Relaxed structures: In2Ga3AlSb6

Shear strain was applied to In2Ga3AlSb6 between [1-100] and [11-20]. The strain is the decrease of the right angle between them, in hundredths of a radian. Only the atoms relaxed in the strained cells.

In2Ga3AlSb6 (P3m1), +1.5% shear strain between [1-100] and [11-20], relaxed in PBE (VASP):
12
Lattice="3.9123 2.2783 0 -3.8786 2.2198 0 0 0 22.0565" pbc="T T T"
Ga 0.034 4.496 0.119
Sb 0 0.005 2.821
Al 1.315 2.253 3.674
Sb 1.316 2.261 6.374
Ga -1.281 2.231 7.228
Sb -1.282 2.248 9.914
In 0.034 4.49 10.985
Sb 0 0.004 13.846
Ga 1.316 2.252 14.699
Sb 1.314 2.269 17.386
In -1.283 2.232 18.459
Sb -1.282 2.247 21.319

In2Ga3AlSb6 (P3m1), +3% shear strain between [1-100] and [11-20], relaxed in PBE (VASP):
12
Lattice="3.9292 2.3075 0 -3.8617 2.1906 0 0 0 22.0565" pbc="T T T"
Ga 0.068 4.495 0.119
Sb 0 0.011 2.821
Al 1.332 2.258 3.674
Sb 1.334 2.274 6.374
Ga -1.263 2.216 7.228
Sb -1.266 2.242 9.914
In 0.067 4.48 10.985
Sb 0.001 0.01 13.846
Ga 1.334 2.259 14.699
Sb 1.33 2.284 17.386
In -1.267 2.214 18.459
Sb -1.265 2.245 21.319

In2Ga3AlSb6 (P3m1), +4.5% shear strain between [1-100] and [11-20], relaxed in PBE (VASP):
12
Lattice="3.9461 2.3367 0 -3.8449 2.1614 0 0 0 22.0565" pbc="T T T"
Ga 0.102 4.495 0.119
Sb -0.001 0.017 2.821
Al 1.35 2.265 3.674
Sb 1.351 2.288 6.374
Ga -1.245 2.202 7.229
Sb -1.249 2.234 9.914
In 0.101 4.466 10.985
Sb 0.001 0.017 13.846
Ga 1.351 2.267 14.699
Sb 1.346 2.299 17.386
In -1.25 2.195 18.459
Sb -1.249 2.244 21.319
